Relaxed structures: HfZr2TiN4

Films of HfZr2TiN4 with (11-20) faces were cut to different thicknesses. Each has the bulk's composition, and bare surfaces. The in-plane lattice was held at the bulk's, and all atoms relaxed.

The (11-20) surface of HfZr2TiN4 (P3m1), 4.6 Å film, relaxed in r2SCAN:
24
Lattice="10.7776 0 0 0 5.3969 0 0 0 16.0977" pbc="T T F"
Zr 1.328 1.182 6.526
Zr 4.134 4.212 6.541
N 2.719 2.693 6.568
N 5.468 2.683 6.63
N 8.015 2.692 6.641
N 10.739 2.711 6.58
Hf 9.342 4.216 6.576
Ti 6.756 1.24 6.726
N 10.744 0 8.049
Zr 4.074 1.728 8.049
Hf 9.398 1.734 8.049
Zr 1.348 3.649 8.049
Ti 6.734 3.643 8.049
N 2.699 5.396 8.049
N 5.452 5.371 8.049
N 8.044 5.384 8.049
Ti 6.756 1.24 9.371
N 2.719 2.693 9.53
N 5.468 2.683 9.467
N 8.015 2.692 9.457
N 10.739 2.711 9.518
Hf 9.342 4.216 9.522
Zr 1.328 1.182 9.571
Zr 4.134 4.212 9.556

The (11-20) surface of HfZr2TiN4 (P3m1), 4.6 Å film, relaxed in PBEsol:
24
Lattice="10.6831 0 0 0 5.3651 0 0 0 16.0977" pbc="T T F"
Zr 1.324 1.149 6.536
Zr 4.09 4.208 6.549
N 2.697 2.674 6.573
N 5.421 2.678 6.634
N 7.941 2.682 6.645
N 10.647 2.685 6.583
Hf 9.268 4.203 6.581
Ti 6.69 1.226 6.731
Zr 4.04 1.715 8.049
Hf 9.314 1.715 8.049
Zr 1.339 3.625 8.049
Ti 6.67 3.639 8.049
N 5.407 5.344 8.049
N 7.968 5.347 8.049
N 2.676 5.361 8.049
N 10.654 5.357 8.049
Ti 6.69 1.226 9.367
N 2.697 2.674 9.525
N 5.421 2.678 9.464
N 7.941 2.682 9.453
N 10.647 2.685 9.515
Zr 4.09 4.208 9.548
Hf 9.268 4.203 9.517
Zr 1.324 1.149 9.562

The (11-20) surface of HfZr2TiN4 (P3m1), 6.2 Å film, relaxed in r2SCAN:
32
Lattice="10.7776 0 0 0 5.3969 0 0 0 17.6465" pbc="T T F"
Zr 1.341 1.164 6.495
Zr 4.117 4.212 6.507
N 2.723 2.688 6.596
N 10.73 2.693 6.614
Hf 9.359 4.224 6.565
N 5.474 2.701 6.735
Ti 6.74 1.22 6.803
N 8.015 2.709 6.751
N 8.047 0.003 7.91
N 2.702 5.391 7.86
N 5.448 5.395 7.898
N 10.749 5.394 7.873
Zr 1.342 3.629 8.046
Hf 9.405 1.747 8.063
Zr 4.067 1.752 8.076
Ti 6.739 3.65 8.073
Zr 1.342 0.93 9.601
Ti 6.739 0.952 9.573
Hf 9.405 4.446 9.583
Zr 4.067 4.451 9.57
N 5.448 2.697 9.749
N 8.047 2.701 9.737
N 2.702 2.692 9.786
N 10.749 2.696 9.774
Ti 6.74 3.918 10.844
N 5.474 0.003 10.911
N 8.015 0.01 10.896
N 10.73 5.392 11.032
Zr 4.117 1.513 11.139
Hf 9.359 1.526 11.081
N 2.723 5.386 11.05
Zr 1.341 3.863 11.152

The (11-20) surface of HfZr2TiN4 (P3m1), 6.2 Å film, relaxed in PBEsol:
32
Lattice="10.6831 0 0 0 5.3651 0 0 0 17.6465" pbc="T T F"
Zr 1.328 1.134 6.508
Zr 4.082 4.207 6.513
N 2.702 2.669 6.602
N 10.636 2.677 6.617
Hf 9.276 4.218 6.559
N 5.429 2.693 6.728
N 7.939 2.701 6.741
Ti 6.683 1.2 6.794
N 2.681 5.356 7.897
N 5.407 5.361 7.934
N 7.967 5.364 7.944
N 10.654 5.359 7.909
Zr 1.332 3.608 8.046
Zr 4.039 1.732 8.07
Hf 9.313 1.733 8.062
Ti 6.679 3.64 8.077
Zr 1.332 0.926 9.601
Ti 6.679 0.957 9.569
Zr 4.039 4.415 9.576
Hf 9.313 4.415 9.584
N 2.681 2.673 9.749
N 5.407 2.678 9.713
N 7.967 2.682 9.702
N 10.654 2.676 9.738
N 5.429 0.01 10.918
N 7.939 0.018 10.906
Ti 6.683 3.883 10.852
N 2.702 5.352 11.045
N 10.636 5.359 11.029
Zr 4.082 1.525 11.133
Hf 9.276 1.535 11.088
Zr 1.328 3.816 11.138

The (11-20) surface of HfZr2TiN4 (P3m1), 7.7 Å film, relaxed in r2SCAN:
40
Lattice="10.7776 0 0 0 5.3969 0 0 0 19.1954" pbc="T T F"
Zr 1.328 1.174 6.465
N 2.73 2.684 6.543
Zr 4.143 4.218 6.504
N 10.721 2.708 6.572
Hf 9.334 4.239 6.561
N 5.486 2.691 6.707
N 8.003 2.714 6.738
Ti 6.753 1.191 6.816
N 2.704 5.39 7.873
N 10.74 5.392 7.906
N 8.047 0.005 8.007
Zr 4.066 1.767 8.029
Hf 9.406 1.774 8.039
Zr 1.349 3.618 8.006
N 5.455 5.392 7.974
Ti 6.732 3.601 8.098
Zr 1.335 0.904 9.598
Ti 6.75 0.973 9.598
N 2.702 2.695 9.598
N 5.464 2.701 9.598
N 8.034 2.708 9.598
N 10.748 2.701 9.598
Zr 4.096 4.466 9.598
Hf 9.375 4.466 9.598
Ti 6.732 3.601 11.097
N 8.047 0.005 11.188
Zr 4.066 1.767 11.167
Hf 9.406 1.774 11.156
Zr 1.349 3.618 11.19
N 5.455 5.392 11.222
N 2.704 5.39 11.322
N 10.74 5.392 11.289
Ti 6.753 1.191 12.379
N 5.486 2.691 12.489
N 8.003 2.714 12.458
N 10.721 2.708 12.624
Hf 9.334 4.239 12.635
Zr 1.328 1.174 12.731
N 2.73 2.684 12.653
Zr 4.143 4.218 12.691

The (11-20) surface of HfZr2TiN4 (P3m1), 7.7 Å film, relaxed in PBEsol:
40
Lattice="10.6831 0 0 0 5.3651 0 0 0 19.1954" pbc="T T F"
Zr 1.321 1.141 6.492
Zr 4.106 4.211 6.511
N 2.711 2.669 6.558
N 10.626 2.685 6.583
Hf 9.252 4.226 6.56
N 5.442 2.69 6.715
N 7.924 2.705 6.74
Ti 6.692 1.176 6.812
N 2.685 5.356 7.91
N 10.645 5.354 7.933
N 7.966 0 8.028
Zr 4.039 1.751 8.04
Hf 9.316 1.755 8.048
Zr 1.338 3.597 8.015
N 5.412 5.361 8.003
Ti 6.672 3.602 8.115
Zr 1.326 0.897 9.598
Ti 6.688 0.946 9.598
N 2.68 2.68 9.598
N 5.418 2.685 9.598
N 7.957 2.688 9.598
N 10.655 2.685 9.598
Zr 4.058 4.449 9.598
Hf 9.293 4.445 9.598
Hf 9.316 1.755 11.148
Ti 6.672 3.602 11.081
N 7.966 0 11.168
Zr 4.039 1.751 11.155
Zr 1.338 3.597 11.181
N 5.412 5.361 11.192
N 2.685 5.356 11.285
N 10.645 5.354 11.262
Ti 6.692 1.176 12.383
N 5.442 2.69 12.48
N 7.924 2.705 12.455
N 2.711 2.669 12.637
N 10.626 2.685 12.613
Hf 9.252 4.226 12.635
Zr 1.321 1.141 12.703
Zr 4.106 4.211 12.685
